Relaxed structures: NbSn2

In NbSn2, every Nb atom was replaced by Ti or Hf. Each began in the structure of NbSn2, and the atoms and the lattice relaxed within its symmetry.

NbSn2 (I4/mmm), relaxed in r2SCAN+rVV10+SOC:
{"group": "I4/mmm", "cell": {"a": 3.642, "c": 9.271}, "sites": [["Nb", "2a", 0, 0, 0], ["Sn", "4e", 0, 0, 0.3395]]}

TiSn2 (I4/mmm), relaxed in r2SCAN:
{"group": "I4/mmm", "cell": {"a": 3.643, "c": 9.501}, "sites": [["Sn", "4e", 0, 0, 0.3422], ["Ti", "2a", 0, 0, 0]]}

TiSn2 (I4/mmm), relaxed in PBEsol:
{"group": "I4/mmm", "cell": {"a": 3.604, "c": 9.487}, "sites": [["Sn", "4e", 0, 0, 0.3424], ["Ti", "2a", 0, 0, 0]]}

TiSn2 (I4/mmm), relaxed in r2SCAN+rVV10+SOC:
{"group": "I4/mmm", "cell": {"a": 3.626, "c": 9.46}, "sites": [["Sn", "4e", 0, 0, 0.3419], ["Ti", "2a", 0, 0, 0]]}

HfSn2 (I4/mmm), unstable to distortion according to a learned potential, relaxed in r2SCAN:
{"group": "I4/mmm", "cell": {"a": 3.74, "c": 9.679}, "sites": [["Hf", "2a", 0, 0, 0], ["Sn", "4e", 0, 0, 0.3381]]}

HfSn2 (I4/mmm), unstable to distortion according to a learned potential, relaxed in PBEsol:
{"group": "I4/mmm", "cell": {"a": 3.703, "c": 9.654}, "sites": [["Hf", "2a", 0, 0, 0], ["Sn", "4e", 0, 0, 0.3381]]}

HfSn2 (I4/mmm), unstable to distortion according to a learned potential, relaxed in r2SCAN+rVV10+SOC:
{"group": "I4/mmm", "cell": {"a": 3.719, "c": 9.643}, "sites": [["Hf", "2a", 0, 0, 0], ["Sn", "4e", 0, 0, 0.3377]]}

HfSn2 (I4/mmm), held on the lattice of NbSn2, relaxed in r2SCAN:
{"group": "I4/mmm", "cell": {"a": 3.657, "c": 9.307}, "sites": [["Hf", "2a", 0, 0, 0], ["Sn", "4e", 0, 0, 0.3363]]}

HfSn2 (I4/mmm), held on the lattice of NbSn2, relaxed in PBEsol:
{"group": "I4/mmm", "cell": {"a": 3.626, "c": 9.27}, "sites": [["Hf", "2a", 0, 0, 0], ["Sn", "4e", 0, 0, 0.3365]]}

HfSn2 (I4/mmm), held on the lattice of NbSn2, relaxed in r2SCAN+rVV10+SOC:
{"group": "I4/mmm", "cell": {"a": 3.642, "c": 9.271}, "sites": [["Hf", "2a", 0, 0, 0], ["Sn", "4e", 0, 0, 0.3362]]}
